Fe9Si4C2 (I-42m)

The starting structure is that of Ni9B2Si4 (I-42m), with Ni replaced by Fe, and B replaced by C.

VASP relaxed the atoms and the lattice in PBE, with PBE PAW potentials (C, Si, Fe_pv), a 520 eV cutoff, Gaussian smearing of 0.1 eV and 7×7×7 k-points along the computed cell's own vectors. The spins are collinear and spin–orbit coupling is left out, so no moment has an orbital part. An atom's moment is the part within a sphere round it, so the atoms' moments needn't add up to the cell's.

Computing times, on virtual CPUs of a shared server
Method | k-points | Work | Runs | Total CPU time
PBE (VASP) | 7×7×7 | 1 cell of 15 atoms, relaxed | 5 | 11 h
A total includes any relaxation, mostly from another method's geometry, and further runs for band edges, spin states, other properties or references, whose cells and meshes can differ.

A machine-learned potential finds that the relaxed structure, once disturbed, distorts and gains about 16 meV per atom or more. The PBE formation energy is against the pure elements, each relaxed by the same method, and has no fitted corrections. In a test on known compounds, such values lay typically 0.05 eV per atom from measured enthalpies, and over 0.18 in one case of ten. It doesn't show whether the crystal is stable against other compounds.

The crystal is tetragonal (I-42m). Its 15-atom cell in fractional coordinates:
a, b, c = 6.303, 6.303, 6.303 Å; α, β, γ = 96.74°, 96.74°, 139.93°
C 0 0.5 0.5
C 0.5 0 0.5
Si 0.9656 0.6682 0
Si 0.6682 0.9656 0
Si 0.0344 0.0344 0.7027
Si 0.3318 0.3318 0.2973
Fe 0.4409 0.6668 0.6185
Fe 0.0483 0.8224 0.3815
Fe 0.5591 0.1776 0.2259
Fe 0.9517 0.3332 0.7741
Fe 0.3332 0.9517 0.7741
Fe 0.1776 0.5591 0.2259
Fe 0.8224 0.0483 0.3815
Fe 0.6668 0.4409 0.6185
Fe 0.5 0.5 0

Spin moments in μB, in the same order of atoms:
PBE: 0.00 0.00 0.00 0.00 0.00 0.00 0.00 0.00 0.00 0.00 0.00 0.00 0.00 0.00 0.00

Property | Method and value
Net spin moment of the 15-atom cell | PBE gives 0.00 μB
Formation energy | PBE gives −0.081 eV/atom
Volume | PBE gives 10.10 Å³ per atom

In PBE the state given has no atom with a moment of 0.1 μB or more, and no gap or one of under 0.1 eV. Its spins started with sizes of 3 μB on Fe. The crystal was first relaxed from a start with parallel spins, and two other patterns of signs were then tried at that geometry. Both ended with much the same moments as the first. An order that wasn't tried may lie lower. The relaxation kept the symmetry of the atoms and their starting spins. Any distortions of under 0.02 Å were then averaged out.